Relaxed structures: Sr2FeO2F2

A uniaxial stress strained Sr2FeO2F2 along [110]. Positive strain is tensile. Indices refer to the conventional cell of the ordered crystal (I4/mmm). The atoms and the rest of the lattice relaxed, so that the only stress is the imposed one.

Sr2FeO2F2 (I4/mmm), -1.2% uniaxial strain along [110], spin-polarized, relaxed in r2SCAN:
{"group": "Fmmm", "cell": {"a": 5.588, "b": 5.669, "c": 12.918}, "sites": [["F", "8f", 0.25, 0.25, 0.25], ["Fe", "4a", 0, 0, 0], ["O", "8e", 0.25, 0.25, 0], ["Sr", "8i", 0, 0, 0.3638]]}

Sr2FeO2F2 (I4/mmm), -1.2% uniaxial strain along [110], spin-polarized, relaxed in PBEsol:
{"group": "Fmmm", "cell": {"a": 5.446, "b": 5.517, "c": 13.081}, "sites": [["F", "8f", 0.25, 0.25, 0.25], ["Fe", "4a", 0, 0, 0], ["O", "8e", 0.25, 0.25, 0], ["Sr", "8i", 0, 0, 0.3632]]}

Sr2FeO2F2 (I4/mmm), -1.2% uniaxial strain along [110], spin-polarized, relaxed in HSE06:
{"group": "Fmmm", "cell": {"a": 5.636, "b": 5.719, "c": 12.86}, "sites": [["F", "8f", 0.25, 0.25, 0.25], ["Fe", "4a", 0, 0, 0], ["O", "8e", 0.25, 0.25, 0], ["Sr", "8i", 0, 0, 0.3643]]}

Sr2FeO2F2 (I4/mmm), -2.4% uniaxial strain along [110], spin-polarized, relaxed in r2SCAN (doubtful: two programs disagree under PBEsol):
{"group": "Fmmm", "cell": {"a": 5.52, "b": 5.679, "c": 12.966}, "sites": [["F", "8f", 0.25, 0.25, 0.25], ["Fe", "4a", 0, 0, 0], ["O", "8e", 0.25, 0.25, 0], ["Sr", "8i", 0, 0, 0.3639]]}

Sr2FeO2F2 (I4/mmm), -2.4% uniaxial strain along [110], spin-polarized, relaxed in PBEsol (doubtful: two programs disagree under PBEsol):
{"group": "Fmmm", "cell": {"a": 5.38, "b": 5.5, "c": 13.163}, "sites": [["F", "8f", 0.25, 0.25, 0.25], ["Fe", "4a", 0, 0, 0], ["O", "8e", 0.25, 0.25, 0], ["Sr", "8i", 0, 0, 0.3633]]}

Sr2FeO2F2 (I4/mmm), -2.4% uniaxial strain along [110], spin-polarized, relaxed in HSE06:
{"group": "Fmmm", "cell": {"a": 5.568, "b": 5.734, "c": 12.901}, "sites": [["F", "8f", 0.25, 0.25, 0.25], ["Fe", "4a", 0, 0, 0], ["O", "8e", 0.25, 0.25, 0], ["Sr", "8i", 0, 0, 0.3644]]}

Sr2FeO2F2 (I4/mmm), -3.6% uniaxial strain along [110], spin-polarized, relaxed in r2SCAN:
{"group": "Fmmm", "cell": {"a": 5.452, "b": 5.694, "c": 13.013}, "sites": [["F", "8f", 0.25, 0.25, 0.25], ["Fe", "4a", 0, 0, 0], ["O", "8e", 0.25, 0.25, 0], ["Sr", "8i", 0, 0, 0.3639]]}

Sr2FeO2F2 (I4/mmm), -3.6% uniaxial strain along [110], spin-polarized, relaxed in PBEsol (doubtful):
{"group": "Fmmm", "cell": {"a": 5.314, "b": 5.501, "c": 13.226}, "sites": [["F", "8f", 0.25, 0.25, 0.25], ["Fe", "4a", 0, 0, 0], ["O", "8e", 0.25, 0.25, 0], ["Sr", "8i", 0, 0, 0.3633]]}

Sr2FeO2F2 (I4/mmm), -3.6% uniaxial strain along [110], spin-polarized, relaxed in HSE06:
{"group": "Fmmm", "cell": {"a": 5.499, "b": 5.75, "c": 12.943}, "sites": [["F", "8f", 0.25, 0.25, 0.25], ["Fe", "4a", 0, 0, 0], ["O", "8e", 0.25, 0.25, 0], ["Sr", "8i", 0, 0, 0.3644]]}

Sr2FeO2F2 (I4/mmm), -3.6% uniaxial strain along [110], other dimensions held, spin-polarized, relaxed in r2SCAN:
{"group": "Fmmm", "cell": {"a": 5.452, "b": 5.656, "c": 12.873}, "sites": [["F", "8f", 0.25, 0.25, 0.25], ["Fe", "4a", 0, 0, 0], ["O", "8e", 0.25, 0.25, 0], ["Sr", "8i", 0, 0, 0.3639]]}

Sr2FeO2F2 (I4/mmm), -3.6% uniaxial strain along [110], other dimensions held, spin-polarized, relaxed in PBEsol (doubtful):
{"group": "Fmmm", "cell": {"a": 5.314, "b": 5.512, "c": 13.025}, "sites": [["F", "8f", 0.25, 0.25, 0.25], ["Fe", "4a", 0, 0, 0], ["O", "8e", 0.25, 0.25, 0], ["Sr", "8i", 0, 0, 0.3633]]}

Sr2FeO2F2 (I4/mmm), -3.6% uniaxial strain along [110], other dimensions held, spin-polarized, relaxed in HSE06:
{"group": "Fmmm", "cell": {"a": 5.499, "b": 5.705, "c": 12.822}, "sites": [["F", "8f", 0.25, 0.25, 0.25], ["Fe", "4a", 0, 0, 0], ["O", "8e", 0.25, 0.25, 0], ["Sr", "8i", 0, 0, 0.3644]]}
